Relaxed structures: K2Na2OSe

Biaxial strain was applied to K2Na2OSe in the (100) plane. Positive strain is tensile. Indices refer to the conventional cell of the ordered crystal (P4mm). The atoms and the rest of the lattice relaxed, so that the only stress is the imposed one.

K2Na2OSe (P4mm), relaxed in r2SCAN (our DFT code):
{"group": "P4mm", "cell": {"a": 4.361, "c": 7.063}, "sites": [["K", "1a", 0, 0, 0.989], ["K", "1b", 0.5, 0.5, 0.2581], ["Na", "2c", 0, 0.5, 0.6841], ["O", "1b", 0.5, 0.5, 0.8554], ["Se", "1a", 0, 0, 0.4295]]}

K2Na2OSe (P4mm), relaxed in vdW-DF-cx (VASP):
{"group": "P4mm", "cell": {"a": 4.374, "c": 7.129}, "sites": [["K", "1a", 0, 0, 0.9919], ["K", "1b", 0.5, 0.5, 0.2585], ["Na", "2c", 0, 0.5, 0.683], ["O", "1b", 0.5, 0.5, 0.8572], ["Se", "1a", 0, 0, 0.4265]]}

K2Na2OSe (P4mm), relaxed in mBEEF (VASP):
{"group": "P4mm", "cell": {"a": 4.349, "c": 7.09}, "sites": [["K", "1a", 0, 0, 0.9872], ["K", "1b", 0.5, 0.5, 0.2589], ["Na", "2c", 0, 0.5, 0.6856], ["O", "1b", 0.5, 0.5, 0.852], ["Se", "1a", 0, 0, 0.4307]]}

K2Na2OSe (P4mm), relaxed in LDA (CP2K):
{"group": "P4mm", "cell": {"a": 4.232, "c": 6.939}, "sites": [["K", "1a", 0, 0, 0.9903], ["K", "1b", 0.5, 0.5, 0.2554], ["Na", "2c", 0, 0.5, 0.684], ["O", "1b", 0.5, 0.5, 0.8611], ["Se", "1a", 0, 0, 0.4253]]}

K2Na2OSe (P4mm), -1.6% biaxial strain in the (100) plane, relaxed in r2SCAN (our DFT code):
{"group": "Pmm2", "cell": {"a": 4.285, "b": 4.395, "c": 6.964}, "sites": [["K", "1a", 0, 0, 0.0123], ["K", "1d", 0.5, 0.5, 0.7428], ["Na", "1b", 0, 0.5, 0.3152], ["Na", "1c", 0.5, 0, 0.3153], ["O", "1d", 0.5, 0.5, 0.1437], ["Se", "1a", 0, 0, 0.5707]]}

K2Na2OSe (P4mm), -1.6% biaxial strain in the (100) plane, relaxed in PBEsol (our DFT code):
{"group": "Pmm2", "cell": {"a": 4.273, "b": 4.381, "c": 6.959}, "sites": [["K", "1a", 0, 0, 0.0098], ["K", "1d", 0.5, 0.5, 0.7424], ["Na", "1b", 0, 0.5, 0.316], ["Na", "1c", 0.5, 0, 0.3164], ["O", "1d", 0.5, 0.5, 0.1421], ["Se", "1a", 0, 0, 0.5732]]}

K2Na2OSe (P4mm), -1.6% biaxial strain in the (100) plane, relaxed in vdW-DF-cx (VASP):
{"group": "Pmm2", "cell": {"a": 4.304, "b": 4.41, "c": 7.013}, "sites": [["K", "1a", 0, 0, 0.0096], ["K", "1d", 0.5, 0.5, 0.7425], ["Na", "1b", 0, 0.5, 0.3163], ["Na", "1c", 0.5, 0, 0.3164], ["O", "1d", 0.5, 0.5, 0.1418], ["Se", "1a", 0, 0, 0.5734]]}

K2Na2OSe (P4mm), -1.6% biaxial strain in the (100) plane, relaxed in mBEEF (VASP):
{"group": "Pmm2", "cell": {"a": 4.284, "b": 4.41, "c": 6.983}, "sites": [["K", "1a", 0, 0, 0.0132], ["K", "1d", 0.5, 0.5, 0.7406], ["Na", "1b", 0, 0.5, 0.3147], ["Na", "1c", 0.5, 0, 0.3156], ["O", "1d", 0.5, 0.5, 0.147], ["Se", "1a", 0, 0, 0.5688]]}

K2Na2OSe (P4mm), -1.6% biaxial strain in the (100) plane, relaxed in LDA (CP2K):
{"group": "Pmm2", "cell": {"a": 4.165, "b": 4.268, "c": 6.826}, "sites": [["K", "1a", 0, 0, 0.0117], ["K", "1d", 0.5, 0.5, 0.7452], ["Na", "1b", 0, 0.5, 0.3153], ["Na", "1c", 0.5, 0, 0.314], ["O", "1d", 0.5, 0.5, 0.1388], ["Se", "1a", 0, 0, 0.5749]]}

K2Na2OSe (P4mm), -0.8% biaxial strain in the (100) plane, relaxed in r2SCAN (our DFT code):
{"group": "Pmm2", "cell": {"a": 4.32, "b": 4.376, "c": 7.021}, "sites": [["K", "1a", 0, 0, 0.0116], ["K", "1d", 0.5, 0.5, 0.7424], ["Na", "1b", 0, 0.5, 0.3155], ["Na", "1c", 0.5, 0, 0.3157], ["O", "1d", 0.5, 0.5, 0.1441], ["Se", "1a", 0, 0, 0.5706]]}

K2Na2OSe (P4mm), -0.8% biaxial strain in the (100) plane, relaxed in PBEsol (our DFT code):
{"group": "Pmm2", "cell": {"a": 4.308, "b": 4.362, "c": 7.015}, "sites": [["K", "1a", 0, 0, 0.009], ["K", "1d", 0.5, 0.5, 0.7419], ["Na", "1b", 0, 0.5, 0.3164], ["Na", "1c", 0.5, 0, 0.3167], ["O", "1d", 0.5, 0.5, 0.1426], ["Se", "1a", 0, 0, 0.5732]]}

K2Na2OSe (P4mm), -0.8% biaxial strain in the (100) plane, relaxed in vdW-DF-cx (VASP):
{"group": "Pmm2", "cell": {"a": 4.339, "b": 4.392, "c": 7.07}, "sites": [["K", "1a", 0, 0, 0.0088], ["K", "1d", 0.5, 0.5, 0.7421], ["Na", "1b", 0, 0.5, 0.3166], ["Na", "1c", 0.5, 0, 0.3168], ["O", "1d", 0.5, 0.5, 0.1423], ["Se", "1a", 0, 0, 0.5734]]}

K2Na2OSe (P4mm), -0.8% biaxial strain in the (100) plane, relaxed in mBEEF (VASP):
{"group": "Pmm2", "cell": {"a": 4.318, "b": 4.363, "c": 7.039}, "sites": [["K", "1a", 0, 0, 0.0137], ["K", "1d", 0.5, 0.5, 0.742], ["Na", "1b", 0, 0.5, 0.3132], ["Na", "1c", 0.5, 0, 0.3134], ["O", "1d", 0.5, 0.5, 0.148], ["Se", "1a", 0, 0, 0.5695]]}

K2Na2OSe (P4mm), -0.8% biaxial strain in the (100) plane, relaxed in LDA (CP2K):
{"group": "Pmm2", "cell": {"a": 4.199, "b": 4.25, "c": 6.881}, "sites": [["K", "1a", 0, 0, 0.0107], ["K", "1d", 0.5, 0.5, 0.7449], ["Na", "1b", 0, 0.5, 0.315], ["Na", "1c", 0.5, 0, 0.3155], ["O", "1d", 0.5, 0.5, 0.1389], ["Se", "1a", 0, 0, 0.5748]]}

K2Na2OSe (P4mm), +0.8% biaxial strain in the (100) plane, relaxed in r2SCAN (our DFT code):
{"group": "Pmm2", "cell": {"a": 4.341, "b": 4.389, "c": 7.134}, "sites": [["K", "1a", 0, 0, 0.9898], ["K", "1d", 0.5, 0.5, 0.2589], ["Na", "1b", 0, 0.5, 0.6839], ["Na", "1c", 0.5, 0, 0.6834], ["O", "1d", 0.5, 0.5, 0.8547], ["Se", "1a", 0, 0, 0.4294]]}

K2Na2OSe (P4mm), +0.8% biaxial strain in the (100) plane, relaxed in PBEsol (our DFT code):
{"group": "Pmm2", "cell": {"a": 4.325, "b": 4.378, "c": 7.129}, "sites": [["K", "1a", 0, 0, 0.9923], ["K", "1d", 0.5, 0.5, 0.2598], ["Na", "1b", 0, 0.5, 0.683], ["Na", "1c", 0.5, 0, 0.6824], ["O", "1d", 0.5, 0.5, 0.856], ["Se", "1a", 0, 0, 0.4266]]}

K2Na2OSe (P4mm), +0.8% biaxial strain in the (100) plane, relaxed in vdW-DF-cx (VASP):
{"group": "Pmm2", "cell": {"a": 4.357, "b": 4.409, "c": 7.184}, "sites": [["K", "1a", 0, 0, 0.9926], ["K", "1d", 0.5, 0.5, 0.2593], ["Na", "1b", 0, 0.5, 0.6829], ["Na", "1c", 0.5, 0, 0.6825], ["O", "1d", 0.5, 0.5, 0.8565], ["Se", "1a", 0, 0, 0.4264]]}

K2Na2OSe (P4mm), +0.8% biaxial strain in the (100) plane, relaxed in mBEEF (VASP):
{"group": "Pmm2", "cell": {"a": 4.343, "b": 4.388, "c": 7.153}, "sites": [["K", "1a", 0, 0, 0.9884], ["K", "1d", 0.5, 0.5, 0.2607], ["Na", "1b", 0, 0.5, 0.684], ["Na", "1c", 0.5, 0, 0.6842], ["O", "1d", 0.5, 0.5, 0.8515], ["Se", "1a", 0, 0, 0.4313]]}

K2Na2OSe (P4mm), +0.8% biaxial strain in the (100) plane, relaxed in LDA (CP2K):
{"group": "Pmm2", "cell": {"a": 4.214, "b": 4.266, "c": 6.992}, "sites": [["K", "1a", 0, 0, 0.9907], ["K", "1d", 0.5, 0.5, 0.2552], ["Na", "1b", 0, 0.5, 0.6847], ["Na", "1c", 0.5, 0, 0.6843], ["O", "1d", 0.5, 0.5, 0.8602], ["Se", "1a", 0, 0, 0.425]]}

K2Na2OSe (P4mm), +1.6% biaxial strain in the (100) plane, relaxed in r2SCAN (our DFT code):
{"group": "Pmm2", "cell": {"a": 4.324, "b": 4.424, "c": 7.191}, "sites": [["K", "1a", 0, 0, 0.9904], ["K", "1d", 0.5, 0.5, 0.2601], ["Na", "1b", 0, 0.5, 0.6839], ["Na", "1c", 0.5, 0, 0.6827], ["O", "1d", 0.5, 0.5, 0.8539], ["Se", "1a", 0, 0, 0.4292]]}

K2Na2OSe (P4mm), +1.6% biaxial strain in the (100) plane, relaxed in PBEsol (our DFT code):
{"group": "Pmm2", "cell": {"a": 4.308, "b": 4.412, "c": 7.185}, "sites": [["K", "1a", 0, 0, 0.9929], ["K", "1d", 0.5, 0.5, 0.2611], ["Na", "1b", 0, 0.5, 0.6831], ["Na", "1c", 0.5, 0, 0.6816], ["O", "1d", 0.5, 0.5, 0.8549], ["Se", "1a", 0, 0, 0.4264]]}

K2Na2OSe (P4mm), +1.6% biaxial strain in the (100) plane, relaxed in vdW-DF-cx (VASP):
{"group": "Pmm2", "cell": {"a": 4.341, "b": 4.444, "c": 7.241}, "sites": [["K", "1a", 0, 0, 0.9932], ["K", "1d", 0.5, 0.5, 0.2604], ["Na", "1b", 0, 0.5, 0.6829], ["Na", "1c", 0.5, 0, 0.6818], ["O", "1d", 0.5, 0.5, 0.8556], ["Se", "1a", 0, 0, 0.4263]]}

K2Na2OSe (P4mm), +1.6% biaxial strain in the (100) plane, relaxed in mBEEF (VASP):
{"group": "Pmm2", "cell": {"a": 4.325, "b": 4.423, "c": 7.21}, "sites": [["K", "1a", 0, 0, 0.9895], ["K", "1d", 0.5, 0.5, 0.2629], ["Na", "1b", 0, 0.5, 0.6848], ["Na", "1c", 0.5, 0, 0.6803], ["O", "1d", 0.5, 0.5, 0.8513], ["Se", "1a", 0, 0, 0.4314]]}

K2Na2OSe (P4mm), +1.6% biaxial strain in the (100) plane, relaxed in LDA (CP2K):
{"group": "Pmm2", "cell": {"a": 4.197, "b": 4.3, "c": 7.048}, "sites": [["K", "1a", 0, 0, 0.9915], ["K", "1d", 0.5, 0.5, 0.2559], ["Na", "1b", 0, 0.5, 0.6839], ["Na", "1c", 0.5, 0, 0.684], ["O", "1d", 0.5, 0.5, 0.8598], ["Se", "1a", 0, 0, 0.425]]}

K2Na2OSe (P4mm), +1.6% biaxial strain in the (100) plane, other dimensions held, relaxed in r2SCAN (our DFT code):
{"group": "Pmm2", "cell": {"a": 4.354, "b": 4.424, "c": 7.191}, "sites": [["K", "1a", 0, 0, 0.9904], ["K", "1d", 0.5, 0.5, 0.2605], ["Na", "1b", 0, 0.5, 0.6836], ["Na", "1c", 0.5, 0, 0.6827], ["O", "1d", 0.5, 0.5, 0.8534], ["Se", "1a", 0, 0, 0.4296]]}

K2Na2OSe (P4mm), +1.6% biaxial strain in the (100) plane, other dimensions held, relaxed in PBEsol (our DFT code):
{"group": "Pmm2", "cell": {"a": 4.343, "b": 4.412, "c": 7.185}, "sites": [["K", "1a", 0, 0, 0.9929], ["K", "1d", 0.5, 0.5, 0.2616], ["Na", "1b", 0, 0.5, 0.6828], ["Na", "1c", 0.5, 0, 0.6816], ["O", "1d", 0.5, 0.5, 0.8544], ["Se", "1a", 0, 0, 0.4268]]}

K2Na2OSe (P4mm), +1.6% biaxial strain in the (100) plane, other dimensions held, relaxed in vdW-DF-cx (VASP):
{"group": "Pmm2", "cell": {"a": 4.374, "b": 4.444, "c": 7.241}, "sites": [["K", "1a", 0, 0, 0.9932], ["K", "1d", 0.5, 0.5, 0.2607], ["Na", "1b", 0, 0.5, 0.6827], ["Na", "1c", 0.5, 0, 0.6818], ["O", "1d", 0.5, 0.5, 0.8551], ["Se", "1a", 0, 0, 0.4266]]}

K2Na2OSe (P4mm), +1.6% biaxial strain in the (100) plane, other dimensions held, relaxed in LDA (CP2K):
{"group": "Pmm2", "cell": {"a": 4.233, "b": 4.3, "c": 7.048}, "sites": [["K", "1a", 0, 0, 0.9914], ["K", "1d", 0.5, 0.5, 0.2563], ["Na", "1b", 0, 0.5, 0.6838], ["Na", "1c", 0.5, 0, 0.6841], ["O", "1d", 0.5, 0.5, 0.8593], ["Se", "1a", 0, 0, 0.4253]]}
